Computed properties of HfZr2Ni4As4 (Pm)

This crystal was derived from HfZr2Pd4As4 (Pm) by replacing Pd by Ni.

How was it computed?
We optimised the atoms and lattice with plane-wave r2SCAN in VASP, keeping the symmetry. For comparison we relaxed it with PBEsol (VASP) and the machine-learned potential SevenNet-l3i5.

Computing times, on virtual CPUs of a shared Intel Xeon server
Method | k-points | One run
r2SCAN (VASP) | 5×8×4 | not given
PBEsol (VASP) | 5×8×4 | not given
HSE06 (VASP) | 3×4×2 | not given
SevenNet-l3i5 | n/a | under 1 s on 1 CPU
PBEsol+DMFT (w2dynamics) | 10×6×6 | 20 min on 16 CPUs
One run is the wall time to compute the 11-atom cell from scratch, at fixed geometry with those k-points, plus any analysis of its bands, orbitals and charges, which differs between methods. DMFT's k-points and times are for primitive cells, which can have fewer atoms, and one run covers its bands and all the iterations of its loop.

The properties listed below are for a state with no moment on Ni. Optical values are for the mean permittivity over polarisations, from direct transitions, broadened by 0.1 eV or more, and lack excitons, local fields and phonons. They have a k-mesh of their own (8×12×6), which can leave them a few per cent off.

Where are the atoms?
data_HfZr2Ni4As4
_symmetry_space_group_name_H-M 'Pm'
_symmetry_Int_Tables_number 6
_cell_length_a 6.432
_cell_length_b 3.806
_cell_length_c 7.193
_cell_angle_alpha 90
_cell_angle_beta 90.13
_cell_angle_gamma 90
loop_
_atom_site_label
_atom_site_fract_x
_atom_site_fract_y
_atom_site_fract_z
As1 0.7229 0 0.5868
As2 0.232 0 0.3088
As3 0.6856 0.5 0.0573
As4 0.2207 0.5 0.8148
Zr1 0.9342 0.5 0.3749
Zr2 0.4421 0.5 0.5117
Ni1 0.612 0 0.2452
Ni2 0.098 0 0.631
Ni3 0.8428 0.5 0.7518
Ni4 0.3161 0.5 0.1294
Hf1 0.9818 0 0.997

What does the calculation predict?
Formation energy (eV/atom): r2SCAN gives −0.849, PBEsol gives −0.830, SevenNet-l3i5 gives −0.777
Volume per atom (Å³): r2SCAN gives 16.01, PBEsol gives 15.70, SevenNet-l3i5 gives 16.36
Reflectance at 589 nm (%): r2SCAN gives 50.9, PBEsol gives 51.3
Refractive index at 589 nm: r2SCAN gives 3.61, PBEsol gives 3.53

It has no band gap in r2SCAN, and the states at the Fermi level are mainly Ni d and Zr d. Dynamical mean-field theory (PBEsol+DMFT in w2dynamics; U = 8.5 eV and J = 0.93 eV on Ni d; a static U of 2 eV on As p) describes the paramagnet at 600 K. Such results depend on U and J, and some true Mott insulators stay metals. The paramagnet is a Fermi liquid. It has a mass enhancement of 1.2 and no large unscreened d moment.

What is known of its stability?
At 0 K, SevenNet-l3i5 finds no imaginary vibration in a supercell of 44 atoms.